Relaxed structures: Sr2HfSnO6

Films of Sr2HfSnO6 with (100) faces were cut to different thicknesses. Each has the bulk's composition, and bare surfaces. The in-plane lattice was held at the bulk's, and all atoms relaxed.

The (100) surface of Sr2HfSnO6 (I4/m), 5.8 Å film, relaxed in PBE (GPAW):
20
Lattice="5.7722 0 0 0 8.3107 0 0 0 18.185" pbc="T T F"
O 4.316 0 6.619
O 1.257 4.155 6.741
Sr 5.662 2.069 7.275
Sr 5.662 6.241 7.275
Hf 3.023 0 8.056
Sn 2.664 4.155 8.098
O 0.946 0 8.152
O 2.891 2.079 8.186
O 2.891 6.232 8.186
O 4.687 4.155 8.316
O 3.971 0 9.869
O 5.767 2.077 9.999
O 1.94 4.155 10.033
O 5.767 6.234 9.999
Sn 0.222 0 10.087
Hf 5.635 4.155 10.129
Sr 2.996 2.086 10.91
Sr 2.996 6.225 10.91
O 1.629 0 11.444
O 4.342 4.155 11.566

The (100) surface of Sr2HfSnO6 (I4/m), 8.7 Å film, relaxed in PBE (GPAW):
30
Lattice="5.7722 0 0 0 8.3107 0 0 0 21.0695" pbc="T T F"
O 1.202 4.155 6.593
O 4.757 0 6.681
Sr 0.095 2.08 7.53
Sr 0.095 6.231 7.53
Hf 3.128 0 7.748
O 2.911 2.066 7.72
O 2.911 6.244 7.72
Sn 2.784 4.155 7.755
O 4.669 4.155 8.652
O 1.154 0 8.75
O 3.996 0 9.516
O 1.79 4.155 9.528
Sn 0 0 10.535
O 0 2.08 10.535
Sr 2.886 2.064 10.535
Hf 0 4.155 10.535
O 0 6.23 10.535
Sr 2.886 6.247 10.535
O 3.982 4.155 11.541
O 1.776 0 11.554
O 4.618 0 12.319
O 1.103 4.155 12.418
Hf 2.644 0 13.321
O 2.861 2.066 13.349
Sn 2.988 4.155 13.315
O 2.861 6.244 13.349
Sr 5.677 2.08 13.54
Sr 5.677 6.231 13.54
O 1.015 0 14.389
O 4.57 4.155 14.477

The (100) surface of Sr2HfSnO6 (I4/m), 11.5 Å film, relaxed in PBE (GPAW):
40
Lattice="5.7722 0 0 0 8.3107 0 0 0 23.954" pbc="T T F"
O 1.194 4.155 6.572
O 4.786 0 6.702
Sr 0.11 2.084 7.52
Sr 0.11 6.227 7.52
O 2.907 2.062 7.713
Sn 2.768 4.155 7.746
O 2.907 6.248 7.713
Hf 3.157 0 7.773
O 4.642 4.155 8.645
O 1.186 0 8.763
O 4.019 0 9.543
O 1.763 4.155 9.506
Sn 0.066 0 10.518
O 5.763 2.076 10.537
Hf 5.726 4.155 10.511
O 5.763 6.235 10.537
Sr 2.872 2.076 10.58
Sr 2.872 6.235 10.58
O 1.781 0 11.683
O 3.989 4.155 11.662
O 4.669 0 12.292
O 1.105 4.155 12.271
Hf 2.932 0 13.443
Sr 0.014 2.079 13.374
O 2.896 2.08 13.417
Sn 2.821 4.155 13.436
Sr 0.014 6.231 13.374
O 2.896 6.231 13.417
O 1.123 0 14.448
O 4.639 4.155 14.411
O 1.7 4.155 15.191
O 4.017 0 15.309
Sn 0.118 0 16.208
O 5.751 2.093 16.242
Hf 5.501 4.155 16.181
O 5.751 6.218 16.242
Sr 2.777 2.071 16.434
Sr 2.777 6.239 16.434
O 3.873 4.155 17.252
O 1.692 0 17.382
